Relaxed structures: RhGa3

Films of RhGa3 with (100) faces were cut to different thicknesses. Each has the bulk's composition, and bare surfaces. The in-plane lattice was held at the bulk's, and all atoms relaxed.

RhGa3 (P42/mnm), relaxed in r2SCAN:
{"group": "P4_2/mnm", "cell": {"a": 6.481, "c": 6.583}, "sites": [["Ga", "4c", 0, 0.5, 0], ["Ga", "8j", 0.1428, 0.8572, 0.2515], ["Rh", "4f", 0.1597, 0.1597, 0]]}

RhGa3 (P42/mnm), relaxed in PBEsol:
{"group": "P4_2/mnm", "cell": {"a": 6.461, "c": 6.547}, "sites": [["Ga", "4c", 0, 0.5, 0], ["Ga", "8j", 0.1456, 0.8544, 0.2492], ["Rh", "4f", 0.1579, 0.1579, 0]]}

The (100) surface of RhGa3 (P42/mnm), 6.5 Å film, relaxed in r2SCAN:
16
Lattice="6.4801 0 0 0 6.5841 0 0 0 18.2711" pbc="T T F"
Ga 4.176 1.426 6.686
Rh 2.328 3.292 6.656
Ga 4.176 5.158 6.686
Ga 6.418 3.292 7.091
Ga 0.011 0 7.43
Ga 2.218 1.788 8.539
Ga 2.218 4.796 8.539
Rh 4.376 3.292 8.57
Rh 1.136 0 9.702
Ga 5.458 1.504 9.732
Ga 5.458 5.08 9.732
Ga 3.251 3.292 10.841
Ga 3.178 0 11.18
Rh 5.568 0 11.615
Ga 0.936 1.866 11.586
Ga 0.936 4.718 11.586

The (100) surface of RhGa3 (P42/mnm), 6.5 Å film, relaxed in PBEsol:
16
Lattice="6.4609 0 0 0 6.5468 0 0 0 18.2711" pbc="T T F"
Ga 4.125 1.399 6.702
Rh 2.326 3.273 6.667
Ga 4.125 5.148 6.702
Ga 6.415 3.273 7.124
Ga 0.076 0 7.396
Rh 4.368 3.273 8.546
Ga 2.205 1.804 8.587
Ga 2.205 4.743 8.587
Rh 1.137 0 9.726
Ga 5.435 1.469 9.684
Ga 5.435 5.077 9.684
Ga 3.306 3.273 10.875
Ga 3.185 0 11.147
Rh 5.556 0 11.604
Ga 0.895 1.874 11.569
Ga 0.895 4.672 11.569

The (100) surface of RhGa3 (P42/mnm), 9.7 Å film, relaxed in r2SCAN:
24
Lattice="6.4801 0 0 0 6.5841 0 0 0 21.5014" pbc="T T F"
Ga 4.262 1.556 6.625
Rh 2.344 3.292 6.639
Ga 4.262 5.028 6.625
Ga 6.421 3.292 7.147
Ga 6.278 0 7.395
Ga 2.197 1.709 8.424
Ga 2.197 4.875 8.424
Rh 4.313 3.292 8.645
Rh 1.041 0 9.706
Ga 5.506 1.528 9.721
Ga 5.506 5.056 9.721
Ga 3.24 0 10.751
Ga 3.24 3.292 10.751
Rh 5.439 0 11.796
Ga 0.974 1.528 11.78
Ga 0.974 5.056 11.78
Rh 2.167 3.292 12.857
Ga 4.283 1.709 13.078
Ga 4.283 4.875 13.078
Ga 0.202 0 14.106
Ga 0.059 3.292 14.355
Ga 2.218 1.556 14.876
Rh 4.136 3.292 14.863
Ga 2.218 5.028 14.876

The (100) surface of RhGa3 (P42/mnm), 9.7 Å film, relaxed in PBEsol:
24
Lattice="6.4609 0 0 0 6.5468 0 0 0 21.5014" pbc="T T F"
Ga 4.159 1.463 6.686
Rh 2.288 3.273 6.651
Ga 4.159 5.084 6.686
Ga 6.361 3.273 7.153
Ga 6.328 0 7.387
Ga 2.133 1.735 8.478
Ga 2.133 4.811 8.478
Rh 4.274 3.273 8.608
Rh 1.021 0 9.734
Ga 5.479 1.527 9.707
Ga 5.479 5.02 9.707
Ga 3.23 0 10.751
Ga 3.23 3.273 10.751
Rh 5.44 0 11.767
Ga 0.982 1.527 11.794
Ga 0.982 5.02 11.794
Rh 2.187 3.273 12.893
Ga 4.328 1.735 13.023
Ga 4.328 4.811 13.023
Ga 0.133 0 14.115
Ga 0.1 3.273 14.348
Ga 2.302 1.463 14.815
Ga 2.302 5.084 14.815
Rh 4.173 3.273 14.85

The (100) surface of RhGa3 (P42/mnm), 12.9 Å film, relaxed in r2SCAN:
32
Lattice="6.4801 0 0 0 6.5841 0 0 0 24.7317" pbc="T T F"
Ga 4.335 1.704 6.495
Ga 4.335 4.88 6.495
Rh 2.361 3.292 6.598
Ga 6.446 3.292 7.123
Ga 6.098 0 7.429
Ga 2.239 1.676 8.354
Ga 2.239 4.908 8.354
Rh 4.288 3.292 8.658
Rh 1.042 0 9.655
Ga 5.529 1.57 9.724
Ga 5.529 5.014 9.724
Ga 3.254 0 10.694
Ga 3.182 3.292 10.732
Ga 1.001 1.536 11.705
Ga 1.001 5.048 11.705
Rh 5.439 0 11.789
Rh 2.199 3.292 12.943
Ga 4.241 1.756 13.026
Ga 4.241 4.828 13.026
Ga 6.422 0 14
Ga 0.014 3.292 14.038
Ga 2.289 1.722 15.008
Ga 2.289 4.862 15.008
Rh 4.282 3.292 15.076
Rh 1.048 0 16.074
Ga 5.479 1.616 16.378
Ga 5.479 4.968 16.378
Ga 2.858 3.292 17.303
Ga 3.206 0 17.609
Rh 5.601 0 18.133
Ga 1.095 1.588 18.237
Ga 1.095 4.996 18.237

The (100) surface of RhGa3 (P42/mnm), 12.9 Å film, relaxed in PBEsol:
32
Lattice="6.4609 0 0 0 6.5468 0 0 0 24.7317" pbc="T T F"
Ga 4.193 1.518 6.605
Rh 2.307 3.273 6.623
Ga 4.193 5.029 6.605
Ga 6.375 3.273 7.131
Ga 6.241 0 7.433
Ga 2.173 1.74 8.455
Ga 2.173 4.807 8.455
Rh 4.286 3.273 8.608
Rh 1.062 0 9.708
Ga 5.538 1.573 9.725
Ga 5.538 4.973 9.725
Ga 3.29 0 10.685
Ga 3.249 3.273 10.745
Ga 1.026 1.56 11.719
Ga 1.026 4.987 11.719
Rh 5.478 0 11.771
Ga 4.257 1.714 13.012
Rh 2.247 3.273 12.961
Ga 4.257 4.833 13.012
Ga 0.019 0 13.987
Ga 0.06 3.273 14.047
Ga 2.307 1.7 15.007
Rh 4.293 3.273 15.024
Ga 2.307 4.847 15.007
Rh 1.056 0 16.124
Ga 5.404 1.534 16.276
Ga 5.404 5.013 16.276
Ga 3.01 3.273 17.298
Ga 3.145 0 17.601
Rh 5.538 0 18.108
Ga 0.962 1.756 18.127
Ga 0.962 4.791 18.127

The (100) surface of RhGa3 (P42/mnm), 16.2 Å film, relaxed in r2SCAN:
40
Lattice="6.4801 0 0 0 6.5841 0 0 0 27.962" pbc="T T F"
Ga 4.448 1.711 6.508
Ga 4.448 4.873 6.508
Rh 2.47 3.292 6.6
Ga 0.073 3.292 7.143
Ga 6.229 0 7.384
Ga 2.336 1.69 8.361
Ga 2.336 4.894 8.361
Rh 4.373 3.292 8.681
Rh 1.149 0 9.648
Ga 5.639 1.563 9.69
Ga 5.639 5.021 9.69
Ga 3.39 0 10.581
Ga 3.352 3.292 10.81
Rh 5.54 0 11.748
Ga 1.091 1.522 11.693
Ga 1.091 5.062 11.693
Rh 2.209 3.292 12.948
Ga 4.154 1.557 13.071
Ga 4.154 5.027 13.071
Ga 0 0 13.981
Ga 0 3.292 13.981
Ga 2.326 1.557 14.891
Ga 2.326 5.027 14.891
Rh 4.272 3.292 15.014
Rh 0.94 0 16.214
Ga 5.389 1.522 16.269
Ga 5.389 5.062 16.269
Ga 3.128 3.292 17.152
Ga 3.09 0 17.381
Rh 5.331 0 18.314
Ga 0.841 1.563 18.272
Ga 0.841 5.021 18.272
Rh 2.107 3.292 19.282
Ga 4.144 1.69 19.601
Ga 4.144 4.894 19.601
Ga 0.251 0 20.578
Ga 6.407 3.292 20.819
Rh 4.01 3.292 21.362
Ga 2.032 1.711 21.454
Ga 2.032 4.873 21.454

The (100) surface of RhGa3 (P42/mnm), 16.2 Å film, relaxed in PBEsol:
40
Lattice="6.4609 0 0 0 6.5468 0 0 0 27.962" pbc="T T F"
Ga 4.267 1.544 6.606
Rh 2.366 3.273 6.625
Ga 4.267 5.003 6.606
Ga 6.43 3.273 7.154
Ga 6.293 0 7.408
Ga 2.229 1.739 8.451
Ga 2.229 4.808 8.451
Rh 4.318 3.273 8.64
Rh 1.112 0 9.701
Ga 5.596 1.569 9.704
Ga 5.596 4.978 9.704
Ga 3.374 0 10.569
Ga 3.337 3.273 10.808
Rh 5.515 0 11.747
Ga 1.076 1.524 11.722
Ga 1.076 5.022 11.722
Rh 2.216 3.273 12.965
Ga 4.154 1.565 13.056
Ga 4.154 4.982 13.056
Ga 0 0 13.981
Ga 0 3.273 13.981
Ga 2.307 1.565 14.907
Ga 2.307 4.982 14.907
Rh 4.245 3.273 14.997
Rh 0.946 0 16.215
Ga 5.384 1.524 16.24
Ga 5.384 5.022 16.24
Ga 3.124 3.273 17.154
Ga 3.087 0 17.393
Rh 5.349 0 18.261
Ga 0.865 1.569 18.258
Ga 0.865 4.978 18.258
Rh 2.143 3.273 19.322
Ga 4.232 1.739 19.511
Ga 4.232 4.808 19.511
Ga 0.168 0 20.555
Ga 0.031 3.273 20.808
Rh 4.095 3.273 21.337
Ga 2.194 1.544 21.356
Ga 2.194 5.003 21.356
